Relaxed structures: Ca4Co8Ga11Ge

A second Ge atom was put on Ga sites at different distances from the first, in Ge-doped CaCo2Ga3. All runs used one cell of 24 atoms, in which the atoms and the lattice relaxed.

Ca4Co8Ga11Ge (Imm2), relaxed in r2SCAN:
{"group": "Imm2", "cell": {"a": 9.731, "b": 10.423, "c": 7.587}, "sites": [["Ca", "2a", 0, 0, 0.1587], ["Ca", "2b", 0, 0.5, 0.1561], ["Ca", "4d", 0, 0.2492, 0.8411], ["Co", "8e", 0.1982, 0.1246, 0.4997], ["Co", "8e", 0.2039, 0.3753, 0.5009], ["Ga", "2b", 0, 0.5, 0.5539], ["Ga", "4c", 0.1947, 0.5, 0.7803], ["Ga", "4c", 0.1954, 0, 0.7797], ["Ga", "4d", 0, 0.255, 0.4444], ["Ga", "8e", 0.1961, 0.251, 0.221], ["Ge", "2a", 0, 0, 0.5534]]}

Ca4Co8Ga11Ge (Imm2), relaxed in PBEsol:
{"group": "Imm2", "cell": {"a": 9.608, "b": 10.394, "c": 7.591}, "sites": [["Ca", "2a", 0, 0, 0.1555], ["Ca", "2b", 0, 0.5, 0.1536], ["Ca", "4d", 0, 0.2493, 0.8442], ["Co", "8e", 0.2008, 0.1247, 0.4996], ["Co", "8e", 0.2063, 0.3753, 0.5009], ["Ga", "2b", 0, 0.5, 0.5484], ["Ga", "4c", 0.193, 0.5, 0.7793], ["Ga", "4c", 0.1933, 0, 0.7789], ["Ga", "4d", 0, 0.2547, 0.4502], ["Ga", "8e", 0.1945, 0.2511, 0.222], ["Ge", "2a", 0, 0, 0.5474]]}

Ca4Co8Ga11Ge (Imm2), relaxed in r2SCAN+rVV10:
{"group": "Imm2", "cell": {"a": 9.669, "b": 10.391, "c": 7.572}, "sites": [["Ca", "2a", 0, 0, 0.1576], ["Ca", "2b", 0, 0.5, 0.1552], ["Ca", "4d", 0, 0.2493, 0.8423], ["Co", "8e", 0.1992, 0.1247, 0.4996], ["Co", "8e", 0.2048, 0.3753, 0.5009], ["Ga", "2b", 0, 0.5, 0.5525], ["Ga", "4c", 0.1938, 0.5, 0.7802], ["Ga", "4c", 0.1945, 0, 0.7796], ["Ga", "4d", 0, 0.2549, 0.446], ["Ga", "8e", 0.1952, 0.251, 0.2211], ["Ge", "2a", 0, 0, 0.5519]]}

Ca2Co4Ga5Ge (Cm), close pair, relaxed in r2SCAN:
{"group": "Cm", "cell": {"a": 12.316, "b": 10.42, "c": 7.566, "beta": 127.72}, "sites": [["Ca", "2a", 0.1238, 0.5, 0.8451], ["Ca", "2a", 0.1272, 0, 0.8452], ["Ca", "4b", 0.1231, 0.2509, 0.1574], ["Co", "4b", 0.323, 0.375, 0.6973], ["Co", "4b", 0.33, 0.1241, 0.7084], ["Co", "4b", 0.422, 0.3753, 0.2966], ["Co", "4b", 0.4269, 0.1236, 0.2961], ["Ga", "2a", 0.1257, 0, 0.4446], ["Ga", "2a", 0.3204, 0, 0.4136], ["Ga", "2a", 0.3225, 0.5, 0.4186], ["Ga", "2a", 0.4301, 0.5, 0.024], ["Ga", "4b", 0.1247, 0.2448, 0.5548], ["Ga", "4b", 0.3174, 0.2531, 0.9734], ["Ga", "4b", 0.4279, 0.2492, 0.581], ["Ge", "2a", 0.1268, 0.5, 0.4531], ["Ge", "2a", 0.4336, 0, 0.0259]]}

Ca2Co4Ga5Ge (Cm), close pair, relaxed in PBEsol:
{"group": "Cm", "cell": {"a": 12.214, "b": 10.393, "c": 7.568, "beta": 128.06}, "sites": [["Ca", "2a", 0.1242, 0.5, 0.8493], ["Ca", "2a", 0.1264, 0, 0.8465], ["Ca", "4b", 0.1233, 0.2506, 0.1545], ["Co", "4b", 0.3258, 0.3749, 0.7002], ["Co", "4b", 0.3325, 0.124, 0.7109], ["Co", "4b", 0.4193, 0.3753, 0.2938], ["Co", "4b", 0.4245, 0.1238, 0.2938], ["Ga", "2a", 0.1256, 0, 0.4498], ["Ga", "2a", 0.319, 0, 0.4132], ["Ga", "2a", 0.3196, 0.5, 0.4161], ["Ga", "2a", 0.4321, 0.5, 0.0268], ["Ga", "4b", 0.1248, 0.245, 0.5489], ["Ga", "4b", 0.3156, 0.2526, 0.9705], ["Ga", "4b", 0.4297, 0.2492, 0.582], ["Ge", "2a", 0.1269, 0.5, 0.4599], ["Ge", "2a", 0.4354, 0, 0.029]]}

Ca2Co4Ga5Ge (Cm), close pair, relaxed in r2SCAN+rVV10:
{"group": "Cm", "cell": {"a": 12.255, "b": 10.389, "c": 7.55, "beta": 127.83}, "sites": [["Ca", "2a", 0.1239, 0.5, 0.8465], ["Ca", "2a", 0.1269, 0, 0.8458], ["Ca", "4b", 0.1233, 0.2507, 0.1564], ["Co", "4b", 0.3242, 0.375, 0.6985], ["Co", "4b", 0.3309, 0.124, 0.7093], ["Co", "4b", 0.421, 0.3753, 0.2955], ["Co", "4b", 0.4259, 0.1237, 0.2951], ["Ga", "2a", 0.1256, 0, 0.446], ["Ga", "2a", 0.3197, 0, 0.4131], ["Ga", "2a", 0.3213, 0.5, 0.4174], ["Ga", "2a", 0.431, 0.5, 0.0251], ["Ga", "4b", 0.1247, 0.2449, 0.5532], ["Ga", "4b", 0.3165, 0.253, 0.9722], ["Ga", "4b", 0.4289, 0.2492, 0.5819], ["Ge", "2a", 0.1268, 0.5, 0.4548], ["Ge", "2a", 0.4345, 0, 0.027]]}

Ca2Co4Ga5Ge (Cm), middle pair, relaxed in r2SCAN:
{"group": "Cm", "cell": {"a": 12.307, "b": 10.421, "c": 7.56, "beta": 127.64}, "sites": [["Ca", "2a", 0.1232, 0, 0.8464], ["Ca", "2a", 0.1277, 0.5, 0.8432], ["Ca", "4b", 0.1229, 0.2502, 0.1573], ["Co", "4b", 0.3244, 0.3764, 0.7044], ["Co", "4b", 0.3287, 0.1251, 0.7019], ["Co", "4b", 0.4211, 0.3761, 0.2894], ["Co", "4b", 0.4278, 0.1247, 0.3034], ["Ga", "2a", 0.1267, 0, 0.4512], ["Ga", "2a", 0.3204, 0.5, 0.4136], ["Ga", "2a", 0.3225, 0, 0.4183], ["Ga", "2a", 0.4293, 0, 0.0238], ["Ga", "4b", 0.1247, 0.2451, 0.5551], ["Ga", "4b", 0.3175, 0.2449, 0.9736], ["Ga", "4b", 0.4275, 0.2528, 0.5807], ["Ge", "2a", 0.1256, 0.5, 0.4451], ["Ge", "2a", 0.4352, 0.5, 0.0269]]}

Ca2Co4Ga5Ge (Cm), middle pair, relaxed in PBEsol:
{"group": "Cm", "cell": {"a": 12.206, "b": 10.395, "c": 7.565, "beta": 127.99}, "sites": [["Ca", "2a", 0.1238, 0, 0.85], ["Ca", "2a", 0.127, 0.5, 0.8449], ["Ca", "4b", 0.1232, 0.2501, 0.1547], ["Co", "4b", 0.3268, 0.3764, 0.707], ["Co", "4b", 0.3312, 0.1251, 0.7045], ["Co", "4b", 0.4188, 0.376, 0.287], ["Co", "4b", 0.4249, 0.1248, 0.3005], ["Ga", "2a", 0.1267, 0, 0.4574], ["Ga", "2a", 0.3189, 0.5, 0.4131], ["Ga", "2a", 0.3199, 0, 0.4164], ["Ga", "2a", 0.4316, 0, 0.0266], ["Ga", "4b", 0.1248, 0.2455, 0.5492], ["Ga", "4b", 0.3159, 0.2452, 0.9708], ["Ga", "4b", 0.4294, 0.253, 0.5819], ["Ge", "2a", 0.1254, 0.5, 0.4505], ["Ge", "2a", 0.4369, 0.5, 0.0298]]}

Ca2Co4Ga5Ge (Cm), middle pair, relaxed in r2SCAN+rVV10:
{"group": "Cm", "cell": {"a": 12.247, "b": 10.39, "c": 7.545, "beta": 127.75}, "sites": [["Ca", "2a", 0.1234, 0, 0.8476], ["Ca", "2a", 0.1274, 0.5, 0.8442], ["Ca", "4b", 0.1231, 0.2503, 0.1562], ["Co", "4b", 0.3253, 0.3764, 0.7054], ["Co", "4b", 0.3297, 0.1251, 0.703], ["Co", "4b", 0.4202, 0.376, 0.2885], ["Co", "4b", 0.4267, 0.1247, 0.3023], ["Ga", "2a", 0.1267, 0, 0.4527], ["Ga", "2a", 0.3197, 0.5, 0.4131], ["Ga", "2a", 0.3213, 0, 0.4172], ["Ga", "2a", 0.4303, 0, 0.0249], ["Ga", "4b", 0.1248, 0.2452, 0.5534], ["Ga", "4b", 0.3166, 0.245, 0.9725], ["Ga", "4b", 0.4285, 0.2528, 0.5816], ["Ge", "2a", 0.1255, 0.5, 0.4467], ["Ge", "2a", 0.436, 0.5, 0.028]]}

Ca2Co4Ga5Ge (P1), far pair, relaxed in r2SCAN:
24
Lattice="-0.0116 -7.5621 -0.0003 4.8775 3.7884 5.2105 -4.877 -3.788 5.2098" pbc="T T T"
Ca -0.031 -6.377 1.308
Ga -0.009 -3.376 1.302
Co -1.996 -3.822 2.613
Co 1.979 -3.777 2.598
Ga -2.975 -9.689 3.916
Ge -1.872 -5.917 3.896
Ga 1.926 -5.878 3.897
Ga 0.009 -4.177 3.855
Ga 2.957 -2.111 3.918
Ca -0.016 -1.17 3.913
Co -2.886 -7.524 5.204
Co -1.939 -3.827 5.205
Co 1.922 -3.787 5.219
Co 2.894 0.016 5.212
Ca -0.028 -6.361 6.508
Ge -0.008 -3.384 6.513
Ga -1.916 -1.672 6.494
Ga 1.865 -1.647 6.47
Ga 2.964 2.118 6.531
Ga -3.014 -5.431 6.555
Co -1.926 -3.781 7.812
Co 1.939 -3.744 7.819
Ca 0.025 -1.207 9.112
Ga 0.001 -4.217 9.17

Ca2Co4Ga5Ge (P1), far pair, relaxed in PBEsol:
24
Lattice="-0.0157 -7.565 -0.0003 4.8177 3.7926 5.1968 -4.817 -3.7922 5.1958" pbc="T T T"
Ca -0.032 -6.397 1.302
Ga -0.01 -3.419 1.297
Co -1.994 -3.825 2.604
Co 1.977 -3.777 2.591
Ga 0.007 -4.129 3.848
Ga -2.954 -9.687 3.907
Ge -1.839 -5.909 3.885
Ga 1.873 -5.876 3.885
Ga 2.937 -2.104 3.909
Ca -0.012 -1.143 3.901
Co -2.83 -7.528 5.19
Co -1.939 -3.831 5.191
Co 1.922 -3.788 5.204
Co 2.832 0.016 5.2
Ca -0.029 -6.388 6.492
Ga -2.997 -5.443 6.534
Ge -0.009 -3.432 6.497
Ga -1.871 -1.679 6.476
Ga 1.819 -1.654 6.456
Ga 2.947 2.113 6.515
Co -1.93 -3.785 7.791
Co 1.936 -3.745 7.8
Ga -0.001 -4.177 9.143
Ca 0.016 -1.187 9.089

Ca2Co4Ga5Ge (P1), far pair, relaxed in r2SCAN+rVV10:
24
Lattice="-0.0127 -7.5469 -0.0003 4.8472 3.7816 5.1952 -4.8462 -3.7812 5.194" pbc="T T T"
Ca -0.03 -6.371 1.302
Ga -0.009 -3.381 1.298
Co -1.992 -3.815 2.605
Co 1.976 -3.769 2.59
Ga 0.009 -4.155 3.844
Ga -2.964 -9.669 3.905
Ge -1.854 -5.903 3.884
Ga 1.901 -5.867 3.885
Ga 2.947 -2.105 3.907
Ca -0.015 -1.158 3.901
Co -2.859 -7.509 5.189
Co -1.936 -3.82 5.19
Co 1.92 -3.779 5.203
Co 2.866 0.016 5.197
Ca -0.027 -6.359 6.49
Ga -3.005 -5.422 6.535
Ge -0.007 -3.39 6.494
Ga -1.895 -1.67 6.474
Ga 1.843 -1.644 6.451
Ga 2.955 2.112 6.512
Co -1.924 -3.774 7.788
Co 1.936 -3.737 7.796
Ga 0.001 -4.196 9.142
Ca 0.021 -1.195 9.085
